Relaxed structures: Sn2MnTe4

In Sn2MnTe4, a fraction x of the Sn atoms was replaced by Ge. Every composition used one cell of 7 atoms with 2 of these sites, and the atoms and the lattice relaxed.

Sn2MnTe4 (C2/m), spin-polarized, relaxed in r2SCAN:
{"group": "C2/m", "cell": {"a": 15.368, "b": 4.165, "c": 7.441, "beta": 114.89}, "sites": [["Mn", "2a", 0, 0, 0], ["Sn", "4i", 0.2326, 0.5, 0.7111], ["Te", "4i", 0.1112, 0, 0.4404], ["Te", "4i", 0.1148, 0.5, 0.9679]]}

Sn2MnTe4 (C2/m), spin-polarized, relaxed in HSE06 (doubtful):
{"group": "C2/m", "cell": {"a": 14.867, "b": 4.424, "c": 7.035, "beta": 110.53}, "sites": [["Mn", "2a", 0, 0, 0], ["Sn", "4i", 0.2171, 0.5, 0.6968], ["Te", "4i", 0.0836, 0, 0.4516], ["Te", "4i", 0.1303, 0.5, 0.0013]]}

Sn2MnTe4 (C2/m), spin-polarized, relaxed in HISS (doubtful):
{"group": "C2/m", "cell": {"a": 14.952, "b": 4.426, "c": 7.024, "beta": 110.41}, "sites": [["Mn", "2a", 0, 0, 0], ["Sn", "4i", 0.2139, 0.5, 0.6958], ["Te", "4i", 0.0823, 0, 0.4533], ["Te", "4i", 0.1309, 0.5, 0.0023]]}

SnGeMnTe4 (Cm), spin-polarized, relaxed in PBEsol:
{"group": "Cm", "cell": {"a": 14.895, "b": 3.999, "c": 7.183, "beta": 116.35}, "sites": [["Ge", "2a", 0.2357, 0.5, 0.7005], ["Mn", "2a", 0.0033, 0, 0.0127], ["Sn", "2a", 0.264, 0, 0.2822], ["Te", "2a", 0.1079, 0, 0.4458], ["Te", "2a", 0.1098, 0.5, 0.95], ["Te", "2a", 0.386, 0, 0.0292], ["Te", "2a", 0.3934, 0.5, 0.5795]]}

Ge2MnTe4 (C2/m), spin-polarized, relaxed in PBEsol:
{"group": "C2/m", "cell": {"a": 14.642, "b": 3.945, "c": 6.957, "beta": 116.08}, "sites": [["Ge", "4i", 0.236, 0.5, 0.7062], ["Mn", "2a", 0, 0, 0], ["Te", "4i", 0.1094, 0, 0.4391], ["Te", "4i", 0.1151, 0.5, 0.9613]]}

Ge2MnTe4 (C2/m), spin-polarized, relaxed in HSE06:
{"group": "C2/m", "cell": {"a": 15.211, "b": 3.935, "c": 7.211, "beta": 115.23}, "sites": [["Ge", "4i", 0.2448, 0.5, 0.7123], ["Mn", "2a", 0, 0, 0], ["Te", "4i", 0.1196, 0.5, 0.9632], ["Te", "4i", 0.1233, 0, 0.4643]]}
